Relaxed structures: LaScO3

In LaScO3 at 4.5 GPa, every La atom was replaced by Al or Y. Each began in the structure of LaScO3, and the atoms and the lattice relaxed at 4.5 GPa within its symmetry.

AlScO3 (P3m1), at 4.5 GPa, relaxed in r2SCAN (VASP):
{"group": "P3m1", "cell": {"a": 3.111, "c": 6.363}, "sites": [["Al", "1a", 0, 0, 0.3385], ["O", "1a", 0, 0, 0.6138], ["O", "1b", "1/3", "2/3", 0.289], ["O", "1c", "2/3", "1/3", 0.9521], ["Sc", "1b", "1/3", "2/3", 0.8066]]}

AlScO3 (P3m1), at 4.5 GPa, relaxed in PBEsol (Quantum ESPRESSO):
{"group": "P3m1", "cell": {"a": 3.107, "c": 6.247}, "sites": [["Al", "1a", 0, 0, 0.3343], ["O", "1a", 0, 0, 0.6164], ["O", "1b", "1/3", "2/3", 0.2861], ["O", "1c", "2/3", "1/3", 0.9548], ["Sc", "1b", "1/3", "2/3", 0.8084]]}

YScO3 (P3m1), at 4.5 GPa, relaxed in r2SCAN (VASP):
{"group": "P3m1", "cell": {"a": 3.509, "c": 5.634}, "sites": [["O", "1a", 0, 0, 0.6673], ["O", "1b", "1/3", "2/3", 0.3683], ["O", "1c", "2/3", "1/3", 0.9992], ["Sc", "1b", "1/3", "2/3", 0.7355], ["Y", "1a", 0, 0, 0.2296]]}

YScO3 (P3m1), at 4.5 GPa, relaxed in PBEsol (Quantum ESPRESSO):
{"group": "P3m1", "cell": {"a": 3.488, "c": 5.566}, "sites": [["O", "1a", 0, 0, 0.6678], ["O", "1b", "1/3", "2/3", 0.3689], ["O", "1c", "2/3", "1/3", 0.999], ["Sc", "1b", "1/3", "2/3", 0.7353], ["Y", "1a", 0, 0, 0.229]]}
